Relaxed structures: CaZn2P2

A uniaxial stress strained CaZn2P2 along [0001]. Positive strain is tensile. The atoms and the rest of the lattice relaxed, so that the only stress is the imposed one.

CaZn2P2 (P-3m1), relaxed in RPBE+D3 (GPAW):
{"group": "P-3m1", "cell": {"a": 4.028, "c": 6.853}, "sites": [["Ca", "1a", 0, 0, 0], ["P", "2d", "1/3", "2/3", 0.2613], ["Zn", "2d", "1/3", "2/3", 0.633]]}

CaZn2P2 (P-3m1), relaxed in BLYP (SIESTA):
{"group": "P-3m1", "cell": {"a": 4.106, "c": 6.925}, "sites": [["Ca", "1a", 0, 0, 0], ["P", "2d", "1/3", "2/3", 0.2624], ["Zn", "2d", "1/3", "2/3", 0.6355]]}

CaZn2P2 (P-3m1), -1% uniaxial strain along [0001], relaxed in PBEsol (VASP):
{"group": "P-3m1", "cell": {"a": 3.994, "c": 6.665}, "sites": [["Ca", "1a", 0, 0, 0], ["P", "2d", "1/3", "2/3", 0.2606], ["Zn", "2d", "1/3", "2/3", 0.6341]]}

CaZn2P2 (P-3m1), -1% uniaxial strain along [0001], relaxed in RPBE+D3 (GPAW):
{"group": "P-3m1", "cell": {"a": 4.035, "c": 6.783}, "sites": [["Ca", "1a", 0, 0, 0], ["P", "2d", "1/3", "2/3", 0.2604], ["Zn", "2d", "1/3", "2/3", 0.6337]]}

CaZn2P2 (P-3m1), -1% uniaxial strain along [0001], relaxed in r2SCAN (VASP):
{"group": "P-3m1", "cell": {"a": 4.022, "c": 6.748}, "sites": [["Ca", "1a", 0, 0, 0], ["P", "2d", "1/3", "2/3", 0.2629], ["Zn", "2d", "1/3", "2/3", 0.634]]}

CaZn2P2 (P-3m1), -1% uniaxial strain along [0001], relaxed in BLYP (SIESTA):
{"group": "P-3m1", "cell": {"a": 4.113, "c": 6.854}, "sites": [["Ca", "1a", 0, 0, 0], ["P", "2d", "1/3", "2/3", 0.2614], ["Zn", "2d", "1/3", "2/3", 0.6351]]}

CaZn2P2 (P-3m1), -2% uniaxial strain along [0001], relaxed in PBEsol (VASP):
{"group": "P-3m1", "cell": {"a": 4.002, "c": 6.598}, "sites": [["Ca", "1a", 0, 0, 0], ["P", "2d", "1/3", "2/3", 0.2597], ["Zn", "2d", "1/3", "2/3", 0.6351]]}

CaZn2P2 (P-3m1), -2% uniaxial strain along [0001], relaxed in RPBE+D3 (GPAW):
{"group": "P-3m1", "cell": {"a": 4.042, "c": 6.714}, "sites": [["Ca", "1a", 0, 0, 0], ["P", "2d", "1/3", "2/3", 0.2595], ["Zn", "2d", "1/3", "2/3", 0.6344]]}

CaZn2P2 (P-3m1), -2% uniaxial strain along [0001], relaxed in r2SCAN (VASP):
{"group": "P-3m1", "cell": {"a": 4.03, "c": 6.68}, "sites": [["Ca", "1a", 0, 0, 0], ["P", "2d", "1/3", "2/3", 0.262], ["Zn", "2d", "1/3", "2/3", 0.6345]]}

CaZn2P2 (P-3m1), -2% uniaxial strain along [0001], relaxed in BLYP (SIESTA):
{"group": "P-3m1", "cell": {"a": 4.12, "c": 6.785}, "sites": [["Ca", "1a", 0, 0, 0], ["P", "2d", "1/3", "2/3", 0.2606], ["Zn", "2d", "1/3", "2/3", 0.6353]]}

CaZn2P2 (P-3m1), -3% uniaxial strain along [0001], relaxed in PBEsol (VASP):
{"group": "P-3m1", "cell": {"a": 4.01, "c": 6.53}, "sites": [["Ca", "1a", 0, 0, 0], ["P", "2d", "1/3", "2/3", 0.2587], ["Zn", "2d", "1/3", "2/3", 0.636]]}

CaZn2P2 (P-3m1), -3% uniaxial strain along [0001], relaxed in RPBE+D3 (GPAW):
{"group": "P-3m1", "cell": {"a": 4.05, "c": 6.646}, "sites": [["Ca", "1a", 0, 0, 0], ["P", "2d", "1/3", "2/3", 0.2586], ["Zn", "2d", "1/3", "2/3", 0.6353]]}

CaZn2P2 (P-3m1), -3% uniaxial strain along [0001], relaxed in r2SCAN (VASP):
{"group": "P-3m1", "cell": {"a": 4.038, "c": 6.612}, "sites": [["Ca", "1a", 0, 0, 0], ["P", "2d", "1/3", "2/3", 0.2611], ["Zn", "2d", "1/3", "2/3", 0.6351]]}

CaZn2P2 (P-3m1), -3% uniaxial strain along [0001], relaxed in BLYP (SIESTA):
{"group": "P-3m1", "cell": {"a": 4.13, "c": 6.716}, "sites": [["Ca", "1a", 0, 0, 0], ["P", "2d", "1/3", "2/3", 0.2598], ["Zn", "2d", "1/3", "2/3", 0.6358]]}

CaZn2P2 (P-3m1), -3% uniaxial strain along [0001], other dimensions held, relaxed in PBEsol (VASP):
{"group": "P-3m1", "cell": {"a": 3.987, "c": 6.53}, "sites": [["Ca", "1a", 0, 0, 0], ["P", "2d", "1/3", "2/3", 0.2584], ["Zn", "2d", "1/3", "2/3", 0.6356]]}

CaZn2P2 (P-3m1), -3% uniaxial strain along [0001], other dimensions held, relaxed in RPBE+D3 (GPAW):
{"group": "P-3m1", "cell": {"a": 4.028, "c": 6.646}, "sites": [["Ca", "1a", 0, 0, 0], ["P", "2d", "1/3", "2/3", 0.2583], ["Zn", "2d", "1/3", "2/3", 0.6349]]}

CaZn2P2 (P-3m1), -3% uniaxial strain along [0001], other dimensions held, relaxed in r2SCAN (VASP):
{"group": "P-3m1", "cell": {"a": 4.015, "c": 6.612}, "sites": [["Ca", "1a", 0, 0, 0], ["P", "2d", "1/3", "2/3", 0.2609], ["Zn", "2d", "1/3", "2/3", 0.635]]}

CaZn2P2 (P-3m1), -3% uniaxial strain along [0001], other dimensions held, relaxed in BLYP (SIESTA):
{"group": "P-3m1", "cell": {"a": 4.106, "c": 6.716}, "sites": [["Ca", "1a", 0, 0, 0], ["P", "2d", "1/3", "2/3", 0.2595], ["Zn", "2d", "1/3", "2/3", 0.6354]]}
